Relaxed structures: GdTlS2

One point defect at a time was put into GdTlS2: S vacancy; Tl interstitial; Cu interstitial. The perfect cell has 28 atoms. Its lattice was held, and the atoms relaxed.

A neutral S vacancy in GdTlS2 (R-3m), 28-atom cell, spin-polarized, relaxed in PBEsol:
{"group": "R3", "cell": {"a": 10.603, "c": 22.051}, "sites": [["Gd", "3a", 0, 0, 0.4987], ["Gd", "9b", 0.0431, 0.237, 0.165], ["Gd", "9b", 0.1322, 0.7177, 0.5031], ["S", "3a", 0, 0, 0.2323], ["S", "9b", 0.0474, 0.2322, 0.8964], ["S", "9b", 0.0507, 0.2395, 0.4313], ["S", "9b", 0.1389, 0.7114, 0.7649], ["S", "9b", 0.1474, 0.7191, 0.2341], ["Tl", "3a", 0, 0, 0.9983], ["Tl", "9b", 0.0455, 0.2219, 0.675], ["Tl", "9b", 0.1484, 0.7226, 0.9984]]}

A neutral S vacancy in GdTlS2 (R-3m), 28-atom cell, spin-polarized, relaxed in r2SCAN:
{"group": "R3", "cell": {"a": 10.757, "c": 22.474}, "sites": [["Gd", "3a", 0, 0, 0.4995], ["Gd", "9b", 0.0436, 0.2372, 0.1651], ["Gd", "9b", 0.1325, 0.7177, 0.5024], ["S", "3a", 0, 0, 0.2314], ["S", "9b", 0.048, 0.232, 0.8945], ["S", "9b", 0.0498, 0.2384, 0.4323], ["S", "9b", 0.1396, 0.7114, 0.7657], ["S", "9b", 0.1463, 0.7186, 0.2328], ["Tl", "3a", 0, 0, 0.997], ["Tl", "9b", 0.0445, 0.2195, 0.6778], ["Tl", "9b", 0.1487, 0.7243, 0.9982]]}

A neutral Tl interstitial in GdTlS2 (R-3m), 28-atom cell, spin-polarized, relaxed in PBEsol:
{"group": "R3", "cell": {"a": 10.603, "c": 22.051}, "sites": [["Gd", "3a", 0, 0, 0.6466], ["Gd", "9b", 0.0509, 0.2409, 0.3112], ["Gd", "9b", 0.1431, 0.7118, 0.6438], ["S", "3a", 0, 0, 0.3706], ["S", "3a", 0, 0, 0.9083], ["S", "9b", 0.0433, 0.2362, 0.0444], ["S", "9b", 0.0505, 0.2431, 0.5793], ["S", "9b", 0.1419, 0.7105, 0.3788], ["S", "9b", 0.1483, 0.7208, 0.9119], ["Tl", "3a", 0, 0, 0.1449], ["Tl", "3a", 0, 0, 0.4967], ["Tl", "9b", 0.0358, 0.2364, 0.8128], ["Tl", "9b", 0.0925, 0.7293, 0.1377]]}

A neutral Tl interstitial in GdTlS2 (R-3m), 28-atom cell, spin-polarized, relaxed in r2SCAN:
{"group": "R3", "cell": {"a": 10.757, "c": 22.474}, "sites": [["Gd", "3a", 0, 0, 0.076], ["Gd", "9b", 0.0507, 0.2407, 0.7397], ["Gd", "9b", 0.1433, 0.7126, 0.0723], ["S", "3a", 0, 0, 0.3379], ["S", "3a", 0, 0, 0.7977], ["S", "9b", 0.0436, 0.2364, 0.4714], ["S", "9b", 0.0496, 0.2408, 0.0092], ["S", "9b", 0.1415, 0.711, 0.8068], ["S", "9b", 0.1471, 0.7206, 0.3421], ["Tl", "3a", 0, 0, 0.5719], ["Tl", "3a", 0, 0, 0.9226], ["Tl", "9b", 0.0356, 0.2382, 0.2416], ["Tl", "9b", 0.0926, 0.7324, 0.5667]]}

A neutral Cu interstitial in GdTlS2 (R-3m), 28-atom cell, spin-polarized, relaxed in PBEsol:
{"group": "R3", "cell": {"a": 10.603, "c": 22.051}, "sites": [["Cu", "3a", 0, 0, 0.524], ["Gd", "3a", 0, 0, 0.9388], ["Gd", "9b", 0.0516, 0.2421, 0.6089], ["Gd", "9b", 0.1402, 0.7139, 0.9342], ["S", "3a", 0, 0, 0.2008], ["S", "3a", 0, 0, 0.6769], ["S", "9b", 0.0449, 0.2358, 0.8704], ["S", "9b", 0.0452, 0.2342, 0.3363], ["S", "9b", 0.1397, 0.7089, 0.6734], ["S", "9b", 0.1502, 0.7143, 0.2049], ["Tl", "3a", 0, 0, 0.4086], ["Tl", "9b", 0.0465, 0.24, 0.1048], ["Tl", "9b", 0.1428, 0.7156, 0.4393]]}

A neutral Cu interstitial in GdTlS2 (R-3m), 28-atom cell, spin-polarized, relaxed in r2SCAN:
{"group": "R3", "cell": {"a": 10.757, "c": 22.474}, "sites": [["Cu", "3a", 0, 0, 0.8015], ["Gd", "3a", 0, 0, 0.2147], ["Gd", "9b", 0.0502, 0.2406, 0.8849], ["Gd", "9b", 0.1394, 0.7134, 0.2097], ["S", "3a", 0, 0, 0.4775], ["S", "3a", 0, 0, 0.9532], ["S", "9b", 0.0442, 0.2354, 0.1469], ["S", "9b", 0.0452, 0.2327, 0.611], ["S", "9b", 0.1396, 0.7094, 0.9479], ["S", "9b", 0.1501, 0.7137, 0.4808], ["Tl", "3a", 0, 0, 0.6857], ["Tl", "9b", 0.0473, 0.2394, 0.3808], ["Tl", "9b", 0.1418, 0.7145, 0.7157]]}
